Relaxed structures: LiAlO2

In LiAlO2, every Al atom was replaced by Sc, Ga or In. Each began in the structure of LiAlO2, and the atoms and the lattice relaxed within its symmetry.

LiAlO2 (I41/amd), relaxed in r2SCAN (VASP):
{"group": "I4_1/amd", "origin": 2, "cell": {"a": 3.862, "c": 8.284}, "sites": [["Al", "4a", 0, 0.25, 0.875], ["Li", "4b", 0, 0.25, 0.375], ["O", "8e", 0, 0.25, 0.1017]]}

LiAlO2 (I41/amd), relaxed in LDA (GPAW):
{"group": "I4_1/amd", "origin": 2, "cell": {"a": 3.858, "c": 8.256}, "sites": [["Al", "4a", 0, 0.25, 0.875], ["Li", "4b", 0, 0.25, 0.375], ["O", "8e", 0, 0.25, 0.1019]]}

LiAlO2 (I41/amd), relaxed in SCAN+rVV10 (VASP):
{"group": "I4_1/amd", "origin": 2, "cell": {"a": 3.856, "c": 8.252}, "sites": [["Al", "4a", 0, 0.25, 0.875], ["Li", "4b", 0, 0.25, 0.375], ["O", "8e", 0, 0.25, 0.1019]]}

LiAlO2 (I41/amd), relaxed in BLYP (SIESTA):
{"group": "I4_1/amd", "origin": 2, "cell": {"a": 3.947, "c": 8.614}, "sites": [["Al", "4a", 0, 0.25, 0.875], ["Li", "4b", 0, 0.25, 0.375], ["O", "8e", 0, 0.25, 0.0981]]}

LiScO2 (I41/amd), relaxed in r2SCAN (VASP):
{"group": "I4_1/amd", "origin": 2, "cell": {"a": 4.192, "c": 9.277}, "sites": [["Li", "4b", 0, 0.25, 0.375], ["O", "8e", 0, 0.25, 0.1045], ["Sc", "4a", 0, 0.25, 0.875]]}

LiScO2 (I41/amd), relaxed in LDA (GPAW):
{"group": "I4_1/amd", "origin": 2, "cell": {"a": 4.133, "c": 9.073}, "sites": [["Li", "4b", 0, 0.25, 0.375], ["O", "8e", 0, 0.25, 0.1051], ["Sc", "4a", 0, 0.25, 0.875]]}

LiScO2 (I41/amd), relaxed in SCAN+rVV10 (VASP):
{"group": "I4_1/amd", "origin": 2, "cell": {"a": 4.182, "c": 9.179}, "sites": [["Li", "4b", 0, 0.25, 0.375], ["O", "8e", 0, 0.25, 0.106], ["Sc", "4a", 0, 0.25, 0.875]]}

LiScO2 (I41/amd), relaxed in BLYP (SIESTA):
{"group": "I4_1/amd", "origin": 2, "cell": {"a": 4.234, "c": 9.62}, "sites": [["Li", "4b", 0, 0.25, 0.375], ["O", "8e", 0, 0.25, 0.1], ["Sc", "4a", 0, 0.25, 0.875]]}

LiGaO2 (I41/amd), relaxed in r2SCAN (VASP):
{"group": "I4_1/amd", "origin": 2, "cell": {"a": 4.034, "c": 8.514}, "sites": [["Ga", "4a", 0, 0.25, 0.875], ["Li", "4b", 0, 0.25, 0.375], ["O", "8e", 0, 0.25, 0.1045]]}

LiGaO2 (I41/amd), relaxed in LDA (GPAW):
{"group": "I4_1/amd", "origin": 2, "cell": {"a": 4.025, "c": 8.512}, "sites": [["Ga", "4a", 0, 0.25, 0.875], ["Li", "4b", 0, 0.25, 0.375], ["O", "8e", 0, 0.25, 0.1054]]}

LiGaO2 (I41/amd), relaxed in BLYP (SIESTA):
{"group": "I4_1/amd", "origin": 2, "cell": {"a": 4.162, "c": 8.884}, "sites": [["Ga", "4a", 0, 0.25, 0.875], ["Li", "4b", 0, 0.25, 0.375], ["O", "8e", 0, 0.25, 0.0992]]}

LiInO2 (I41/amd), relaxed in r2SCAN (VASP):
{"group": "I4_1/amd", "origin": 2, "cell": {"a": 4.333, "c": 9.291}, "sites": [["In", "4a", 0, 0.25, 0.875], ["Li", "4b", 0, 0.25, 0.375], ["O", "8e", 0, 0.25, 0.1102]]}

LiInO2 (I41/amd), relaxed in LDA (GPAW):
{"group": "I4_1/amd", "origin": 2, "cell": {"a": 4.29, "c": 9.144}, "sites": [["In", "4a", 0, 0.25, 0.875], ["Li", "4b", 0, 0.25, 0.375], ["O", "8e", 0, 0.25, 0.1105]]}

LiInO2 (I41/amd), relaxed in SCAN+rVV10 (VASP):
{"group": "I4_1/amd", "origin": 2, "cell": {"a": 4.322, "c": 9.181}, "sites": [["In", "4a", 0, 0.25, 0.875], ["Li", "4b", 0, 0.25, 0.375], ["O", "8e", 0, 0.25, 0.112]]}

LiInO2 (I41/amd), relaxed in BLYP (SIESTA):
{"group": "I4_1/amd", "origin": 2, "cell": {"a": 4.451, "c": 9.803}, "sites": [["In", "4a", 0, 0.25, 0.875], ["Li", "4b", 0, 0.25, 0.375], ["O", "8e", 0, 0.25, 0.1032]]}

LiScO2 (I41/amd), held on the lattice of LiAlO2, relaxed in r2SCAN (VASP):
{"group": "I4_1/amd", "origin": 2, "cell": {"a": 3.862, "c": 8.283}, "sites": [["Li", "4b", 0, 0.25, 0.375], ["O", "8e", 0, 0.25, 0.1228], ["Sc", "4a", 0, 0.25, 0.875]]}

LiScO2 (I41/amd), held on the lattice of LiAlO2, relaxed in PBEsol (Quantum ESPRESSO):
{"group": "I4_1/amd", "origin": 2, "cell": {"a": 3.868, "c": 8.314}, "sites": [["Li", "4b", 0, 0.25, 0.375], ["O", "8e", 0, 0.25, 0.1203], ["Sc", "4a", 0, 0.25, 0.875]]}

LiScO2 (I41/amd), held on the lattice of LiAlO2, relaxed in LDA (GPAW):
{"group": "I4_1/amd", "origin": 2, "cell": {"a": 3.858, "c": 8.256}, "sites": [["Li", "4b", 0, 0.25, 0.375], ["O", "8e", 0, 0.25, 0.1198], ["Sc", "4a", 0, 0.25, 0.875]]}

LiScO2 (I41/amd), held on the lattice of LiAlO2, relaxed in SCAN+rVV10 (VASP):
{"group": "I4_1/amd", "origin": 2, "cell": {"a": 3.856, "c": 8.252}, "sites": [["Li", "4b", 0, 0.25, 0.375], ["O", "8e", 0, 0.25, 0.1232], ["Sc", "4a", 0, 0.25, 0.875]]}

LiScO2 (I41/amd), held on the lattice of LiAlO2, relaxed in BLYP (SIESTA):
{"group": "I4_1/amd", "origin": 2, "cell": {"a": 3.947, "c": 8.613}, "sites": [["Li", "4b", 0, 0.25, 0.375], ["O", "8e", 0, 0.25, 0.1171], ["Sc", "4a", 0, 0.25, 0.875]]}
